Relaxed structures: HfWV2O8

In HfWV2O8, a fraction x of the V atoms was replaced by Ir. Every composition used one cell of 12 atoms with 2 of these sites, and the atoms and the lattice relaxed.

HfWV2O8 (Pmmm), spin-polarized, relaxed in PBEsol (VASP):
{"group": "Pmmm", "cell": {"a": 2.989, "b": 6.555, "c": 6.692}, "sites": [["Hf", "1e", 0, 0.5, 0], ["O", "2o", 0.5, 0.2937, 0], ["O", "2p", 0.5, 0.207, 0.5], ["O", "2q", 0, 0, 0.199], ["O", "2r", 0, 0.5, 0.3046], ["V", "1b", 0.5, 0, 0], ["V", "1c", 0, 0, 0.5], ["W", "1h", 0.5, 0.5, 0.5]]}
